Cubic NbPtNi4 from first principles

This crystal was derived from NbPtCu4 (F-43m) by replacing Cu by Ni.

Method
VASP relaxed the cell in r2SCAN, with PBE PAW potentials (Ni, Nb_sv, Pt), a 500 eV cutoff, Gaussian smearing of 0.1 eV. That geometry also served for LDA (GPAW). A copy was also relaxed with PBEsol (VASP) and the machine-learned potential SevenNet-0.

Computing times, on virtual CPUs of a shared Intel Xeon server
Method | k-points | One run
r2SCAN (VASP) | 10×10×10 | not given
r2SCAN (GPAW) | 10×10×10 | 96 s on 8 CPUs
PBEsol (VASP) | 10×10×10 | not given
LDA (GPAW) | 10×10×10 | 2.5 min on 2 CPUs
r2SCAN+rVV10 (VASP) | 10×10×10 | not given
MVS (VASP) | 10×10×10 | not given
SevenNet-0 | n/a | under 1 s on 1 CPU
One run is the wall time to compute the 6-atom cell from scratch, at fixed geometry with those k-points, plus any analysis of its bands, orbitals and charges, which differs between methods.

The properties listed below are for a state with no moment on Ni. The density of states is a broadened average over interpolated bands, and can be 20% or more from the value at the Fermi level itself.

Structure
The crystal is cubic (F-43m). Its primitive cell in POSCAR format:
NbPtNi4
1.0
-2.344 -2.344 3.3149
0 -4.688 0
2.344 -2.344 3.3149
Ni Nb Pt
4 1 1
Direct
0.3751 0.8747 0.3751
0.3751 0.3751 0.8747
0.3751 0.3751 0.3751
0.8747 0.3751 0.3751
0 0 0
0.75 0.75 0.75

Properties
Property | Method and value
Formation energy (eV/atom) | r2SCAN gives −0.364, PBEsol gives −0.390, SevenNet-0 gives −0.319
Volume per atom (Å³) | r2SCAN gives 12.14, PBEsol gives 11.99, SevenNet-0 gives 12.49
Bulk modulus (GPa) | SevenNet-0 gives 216
Density of states within 0.4 eV of E_F (states/eV per atom) | r2SCAN gives 0.83, PBEsol gives 0.90, LDA gives 0.90

It has no band gap in r2SCAN, and the states at the Fermi level are mainly Ni d.

Stability
At 0 K, SevenNet-0 finds no imaginary vibration in a supercell of 48 atoms.